Trigonal LiFe2IO6 from first principles

The starting structure is that of LiAl2O6Cl (P-31m), with Al replaced by Fe, and Cl replaced by I.

Method
VASP relaxed the atoms and the lattice in PBE+U, with PBE PAW potentials (Li_sv, O, Fe_pv, I), a 520 eV cutoff, Gaussian smearing of 0.05 eV, U = 5.3 eV on Fe d and 5×5×2 k-points along the computed cell's own vectors. r2SCAN was run once at that geometry, with no U, from the same starting spins. The spins are collinear and spin–orbit coupling is left out, so no moment has an orbital part. An atom's moment is the part within a sphere round it, so the atoms' moments needn't add up to the cell's. In a test, such moments on V to Ni lay typically 0.2 to 0.4 μB from measured ordered moments. In a test, a search of spin orders like the one below ended with antiparallel spins for three in four known antiferromagnets, and with parallel ones for seven in eight ferromagnets.

Computing times, on virtual CPUs of a shared server
Method | k-points | Work | Runs | Total CPU time
PBE+U (VASP) | 5×5×2 | 1 cell of 20 atoms, relaxed | 8 | 41 min
r2SCAN (VASP) | 5×5×2 | 1 cell of 20 atoms, fixed geometry | 1 | 20 min
A total includes any relaxation, mostly from another method's geometry, and further runs for band edges, spin states, other properties or references, whose cells and meshes can differ.

A machine-learned potential finds that the relaxed structure, once disturbed, distorts and gains about 48 meV per atom or more. The atoms moved far, or the cell changed much in shape, as it relaxed. So its bonds may not be those of the starting structure. The PBE+U formation energy is against the pure elements, each relaxed by the same method but with no U on Fe. It includes the fitted corrections of Wang et al. (2021) that the Materials Project uses: −0.687 eV for each O and −2.256 eV for each Fe. In a test on known compounds, such values lay typically 0.05 eV per atom from measured enthalpies, and over 0.18 in one case of ten. It doesn't show whether the crystal is stable against other compounds.

Structure
The crystal is trigonal (P-31m). Its 20-atom cell in extended XYZ format, in Å:
20
Lattice="5.0719 0 0 -2.5359 4.3924 0 0 0 9.9588" pbc="T T T"
Li 0 0 0
Li 0 0 4.979
O -1.707 2.957 1.127
O 0.829 1.435 1.127
O 3.415 0 1.127
O 1.657 0 3.852
O 1.707 2.957 3.852
O -0.829 1.435 3.852
O -1.707 2.957 6.107
O 0.829 1.435 6.107
O 3.415 0 6.107
O 1.657 0 8.831
O 1.707 2.957 8.831
O -0.829 1.435 8.831
Fe 0 2.928 0
Fe 2.536 1.464 0
Fe 0 2.928 4.979
Fe 2.536 1.464 4.979
I 0 0 2.49
I 0 0 7.469

Spin moments in μB, in the same order of atoms:
PBE+U: 0.00 0.00 0.12 0.12 0.12 −0.12 −0.12 −0.12 −0.12 −0.12 −0.12 0.12 0.12 0.12 4.24 4.24 −4.24 −4.24 0.00 0.00
r2SCAN: 0.00 0.00 0.14 0.14 0.14 −0.14 −0.14 −0.14 −0.14 −0.14 −0.14 0.14 0.14 0.14 4.02 4.02 −4.02 −4.02 0.00 0.00

Results
Net spin moment of the 20-atom cell: PBE+U gives 0.00 μB, r2SCAN gives 0.00 μB
Formation energy: PBE+U gives −1.312 eV/atom
Volume: PBE+U gives 11.09 Å³ per atom

In PBE+U the state given has antiparallel spins that cancel, and a gap at the computed k-points. Its spins started with sizes of 5 μB on Fe. The cell was doubled to hold this order. The crystal was first relaxed from a start with parallel spins, and two other patterns of signs were then tried at that geometry. The lower lay 58 meV per atom of Fe below the first state, so it was relaxed in its turn and is the one given. The first had parallel spins, with a net moment of 20.00 μB for this cell. An order that wasn't tried may lie lower. The relaxation kept the symmetry of the atoms and their starting spins. Any distortions of under 0.02 Å were then averaged out.